Relaxed structures: Zr2TaNb2N5

Biaxial strain was applied to Zr2TaNb2N5 in the (0001) plane. Positive strain is tensile. The atoms and the rest of the lattice relaxed, so that the only stress is the imposed one.

Zr2TaNb2N5 (R3m), -0.75% biaxial strain in the (0001) plane, relaxed in PBEsol (VASP):
{"group": "R3m", "cell": {"a": 3.126, "c": 38.652}, "sites": [["N", "3a", 0, 0, 0.1994], ["N", "3a", 0, 0, 0.3981], ["N", "3a", 0, 0, 0.6027], ["N", "3a", 0, 0, 0.8005], ["N", "3a", 0, 0, 0.9991], ["Nb", "3a", 0, 0, 0.5], ["Nb", "3a", 0, 0, 0.6993], ["Ta", "3a", 0, 0, 0.301], ["Zr", "3a", 0, 0, 0.0995], ["Zr", "3a", 0, 0, 0.9004]]}

Zr2TaNb2N5 (R3m), -1.5% biaxial strain in the (0001) plane, relaxed in PBEsol (VASP):
{"group": "R3m", "cell": {"a": 3.102, "c": 38.999}, "sites": [["N", "3a", 0, 0, 0.0009], ["N", "3a", 0, 0, 0.1995], ["N", "3a", 0, 0, 0.3974], ["N", "3a", 0, 0, 0.6017], ["N", "3a", 0, 0, 0.8006], ["Nb", "3a", 0, 0, 0.3005], ["Nb", "3a", 0, 0, 0.5], ["Ta", "3a", 0, 0, 0.6992], ["Zr", "3a", 0, 0, 0.0997], ["Zr", "3a", 0, 0, 0.9004]]}

Zr2TaNb2N5 (R3m), -2.25% biaxial strain in the (0001) plane, relaxed in PBEsol (VASP):
{"group": "R3m", "cell": {"a": 3.079, "c": 39.345}, "sites": [["N", "3a", 0, 0, 0.1994], ["N", "3a", 0, 0, 0.3984], ["N", "3a", 0, 0, 0.6024], ["N", "3a", 0, 0, 0.8005], ["N", "3a", 0, 0, 0.9991], ["Nb", "3a", 0, 0, 0.5], ["Nb", "3a", 0, 0, 0.6997], ["Ta", "3a", 0, 0, 0.3006], ["Zr", "3a", 0, 0, 0.0996], ["Zr", "3a", 0, 0, 0.9003]]}

Zr2TaNb2N5 (R3m), -2.25% biaxial strain in the (0001) plane, other dimensions held, relaxed in PBEsol (VASP):
{"group": "R3m", "cell": {"a": 3.079, "c": 38.333}, "sites": [["N", "3a", 0, 0, 0.1994], ["N", "3a", 0, 0, 0.3982], ["N", "3a", 0, 0, 0.6025], ["N", "3a", 0, 0, 0.8005], ["N", "3a", 0, 0, 0.9992], ["Nb", "3a", 0, 0, 0.5], ["Nb", "3a", 0, 0, 0.6994], ["Ta", "3a", 0, 0, 0.3009], ["Zr", "3a", 0, 0, 0.0995], ["Zr", "3a", 0, 0, 0.9003]]}
